Relaxed structures: MgZnBr4

Sheets with different numbers of (100) layers were taken from layered MgZnBr4, stacked as in the bulk. Indices refer to the conventional cell of the ordered crystal (C2/m). On the hexagonal axes of the simpler crystal in which Mg and Zn aren't told apart, (100) is of the type {0001}. Each sheet stands free in vacuum, and its atoms and in-plane lattice relaxed.

A sheet of MgZnBr4 (C2/m), 1 layer, relaxed in PBE+D3(BJ) (VASP):
6
Lattice="3.7784 0.0001 0 -0.0001 6.5481 0 0 0 16.0195" pbc="T T F"
Br 0 2.209 6.511
Br 1.889 5.439 6.493
Mg 0 0 8.01
Zn 1.889 3.274 8.01
Br 1.889 1.109 9.527
Br 0 4.339 9.509

A sheet of MgZnBr4 (C2/m), 2 layers, relaxed in PBE+D3(BJ) (VASP):
12
Lattice="3.7769 0 0 -0.0002 6.5454 0 0 0 22.2797" pbc="T T F"
Br 0 2.205 6.491
Br 1.888 5.435 6.475
Zn 1.888 3.271 7.989
Mg 0 6.543 7.992
Br 1.888 1.108 9.503
Br 0 4.334 9.485
Br 1.887 3.295 12.794
Br 3.775 6.521 12.776
Mg 1.887 1.086 14.288
Zn 3.775 4.358 14.29
Br 3.775 2.194 15.805
Br 1.887 5.424 15.788

A sheet of MgZnBr4 (C2/m), 3 layers, relaxed in PBE+D3(BJ) (VASP):
18
Lattice="3.7769 0 0 -0.0002 6.5452 0 0 0 28.5398" pbc="T T F"
Br 0 2.203 6.491
Br 1.888 5.433 6.474
Zn 1.888 3.269 7.99
Mg 0 6.541 7.99
Br 1.888 1.105 9.502
Br 0 4.333 9.485
Br 1.887 3.291 12.776
Br 3.775 6.519 12.759
Mg 1.887 1.083 14.27
Zn 3.775 4.356 14.27
Br 3.775 2.193 15.78
Br 1.887 5.421 15.763
Br 1.885 1.061 19.038
Br 3.774 4.379 19.055
Mg 3.774 2.171 20.549
Zn 1.885 5.443 20.55
Br 3.774 6.509 22.049
Br 1.885 3.279 22.066
